Relaxed structures: Co3Pd2CuSe8

One point defect at a time was put into Co3Pd2CuSe8: Co-on-Se antisite (next to 2 Co, 1 Cu and 1 Pd); Cu-on-Pd antisite (4-fold site); Pd interstitial. The perfect cell has 28 atoms. Its lattice was held, and the atoms relaxed.

Co3Pd2CuSe8 (R3m), relaxed in PBEsol:
{"group": "R3m", "cell": {"a": 7.008, "c": 17.782}, "sites": [["Co", "9b", 0.0006, 0.5003, 0.872], ["Cu", "3a", 0, 0, 0], ["Pd", "3a", 0, 0, 0.3718], ["Pd", "3a", 0, 0, 0.7436], ["Se", "3a", 0, 0, 0.1345], ["Se", "3a", 0, 0, 0.6068], ["Se", "9b", 0.0303, 0.5151, 0.1321], ["Se", "9b", 0.1789, 0.3578, 0.9458]]}

A neutral Co-on-Se antisite (next to 2 Co, 1 Cu and 1 Pd) in Co3Pd2CuSe8 (R3m), 28-atom cell, spin-polarized, relaxed in PBEsol:
28
Lattice="-7.0081 0 0 -3.5041 -6.0692 0 3.5041 -2.0231 11.8546" pbc="T T T"
Cu -7.007 -0.001 0
Se -8.636 -4.979 0.959
Se -7.014 -2.17 0.959
Se -3.514 -2.017 1.048
Co -5.482 -4.927 1.099
Co -7.04 -6.054 2.276
Co -5.285 -3.015 2.276
Co -1.748 -3.037 2.268
Se -7.002 -4.05 3.5
Se -3.525 -3.884 3.523
Se -1.903 -1.075 3.523
Se -5.124 -1.088 3.603
Pd -3.519 -6.061 4.592
Pd -3.492 -2.03 5.208
Cu -6.996 -4.053 5.916
Se -6.989 -6.233 6.877
Se -5.104 -2.969 6.877
Se -1.872 -2.965 6.885
Se -3.484 -6.081 7.002
Co -5.244 -7.092 8.21
Co -1.727 -7.095 8.191
Co -3.488 -4.05 8.21
Se -5.087 -5.155 9.499
Se -1.904 -5.176 9.528
Se -3.51 -2.02 9.478
Se 0.027 -1.832 9.528
Pd 0.017 -4.056 10.454
Pd -3.485 -6.08 11.213

A neutral Cu-on-Pd antisite (4-fold site) in Co3Pd2CuSe8 (R3m), 28-atom cell, relaxed in PBEsol:
28
Lattice="-7.0081 0 0 -3.5041 -6.0692 0 3.5041 -2.0231 11.8546" pbc="T T T"
Se -8.627 -4.981 0.978
Se -5.389 -4.981 0.978
Se -7.008 -2.177 0.978
Se -3.504 -2.023 1.078
Co -7.008 -6.067 2.299
Co -5.258 -3.036 2.299
Co -1.75 -3.036 2.299
Se -7.008 -4.046 3.546
Se -3.504 -3.896 3.603
Se -5.126 -1.087 3.603
Se -1.882 -1.087 3.603
Cu -3.504 -6.069 4.551
Pd -3.504 -2.023 5.238
Cu 0 -4.046 5.93
Se -7.008 -6.219 6.878
Se -3.504 -6.069 6.943
Se -5.127 -2.96 6.878
Se -1.882 -2.96 6.878
Co -5.255 -7.08 8.184
Co -1.753 -7.08 8.184
Co -3.504 -4.047 8.184
Se -3.504 -2.023 9.442
Se -5.092 -5.153 9.495
Se -1.916 -5.153 9.495
Se 0 -1.833 9.495
Pd 0 -4.046 10.49
Pd -3.504 -6.069 11.177
Cu -3.504 -2.023 11.851

A neutral Pd interstitial in Co3Pd2CuSe8 (R3m), 28-atom cell, relaxed in PBEsol:
29
Lattice="-7.0081 0 0 -3.5041 -6.0692 0 3.5041 -2.0231 11.8546" pbc="T T T"
Se -8.657 -4.993 0.974
Se -5.376 -4.993 0.974
Se -7.016 -2.152 0.974
Se -3.512 -2.023 1.156
Co -7.016 -6.065 2.277
Co -5.268 -3.036 2.277
Co -1.757 -3.036 2.277
Se -7.016 -4.046 3.451
Se -3.512 -3.89 3.562
Se -5.129 -1.09 3.562
Se -1.895 -1.089 3.562
Pd -3.512 -6.069 4.589
Pd -3.512 -2.023 5.169
Cu -7.015 -4.046 5.691
Se -7.016 -6.252 6.872
Se -5.106 -2.943 6.872
Se -1.918 -2.943 6.872
Se -3.512 -6.069 7.019
Pd -0.008 -4.046 8.126
Co -5.271 -7.085 8.218
Co -1.752 -7.085 8.218
Co -3.512 -4.038 8.218
Se -5.104 -5.15 9.538
Se -1.92 -5.15 9.538
Se -3.512 -2.023 9.472
Se -0.008 -1.839 9.538
Pd -0.008 -4.046 10.691
Pd -3.512 -6.069 11.228
Cu 3.496 -2.023 11.848
